Relaxed structures: Hf2Ti3N5

A uniaxial stress strained Hf2Ti3N5 along [001]. Positive strain is tensile. The atoms and the rest of the lattice relaxed, so that the only stress is the imposed one.

Hf2Ti3N5 (I4/mmm), relaxed in PBE (VASP):
{"group": "I4/mmm", "cell": {"a": 3.107, "c": 21.876}, "sites": [["Hf", "4e", 0, 0, 0.1949], ["N", "2b", 0, 0, 0.5], ["N", "4e", 0, 0, 0.096], ["N", "4e", 0, 0, 0.3021], ["Ti", "2a", 0, 0, 0], ["Ti", "4e", 0, 0, 0.4064]]}

Hf2Ti3N5 (I4/mmm), +1.2% uniaxial strain along [001], relaxed in PBE (VASP):
{"group": "I4/mmm", "cell": {"a": 3.101, "c": 22.138}, "sites": [["Hf", "4e", 0, 0, 0.1944], ["N", "2b", 0, 0, 0.5], ["N", "4e", 0, 0, 0.096], ["N", "4e", 0, 0, 0.3019], ["Ti", "2a", 0, 0, 0], ["Ti", "4e", 0, 0, 0.4069]]}

Hf2Ti3N5 (I4/mmm), +2.4% uniaxial strain along [001], relaxed in PBE (VASP):
{"group": "I4/mmm", "cell": {"a": 3.095, "c": 22.401}, "sites": [["Hf", "4e", 0, 0, 0.1938], ["N", "2b", 0, 0, 0.5], ["N", "4e", 0, 0, 0.0958], ["N", "4e", 0, 0, 0.3016], ["Ti", "2a", 0, 0, 0], ["Ti", "4e", 0, 0, 0.4072]]}

Hf2Ti3N5 (I4/mmm), +3.6% uniaxial strain along [001], relaxed in PBE (VASP):
{"group": "I4/mmm", "cell": {"a": 3.089, "c": 22.663}, "sites": [["Hf", "4e", 0, 0, 0.193], ["N", "2b", 0, 0, 0.5], ["N", "4e", 0, 0, 0.0956], ["N", "4e", 0, 0, 0.3014], ["Ti", "2a", 0, 0, 0], ["Ti", "4e", 0, 0, 0.4077]]}

Hf2Ti3N5 (I4/mmm), +3.6% uniaxial strain along [001], other dimensions held, relaxed in PBE (VASP):
{"group": "I4/mmm", "cell": {"a": 3.107, "c": 22.663}, "sites": [["Hf", "4e", 0, 0, 0.1931], ["N", "2b", 0, 0, 0.5], ["N", "4e", 0, 0, 0.0957], ["N", "4e", 0, 0, 0.3017], ["Ti", "2a", 0, 0, 0], ["Ti", "4e", 0, 0, 0.4079]]}
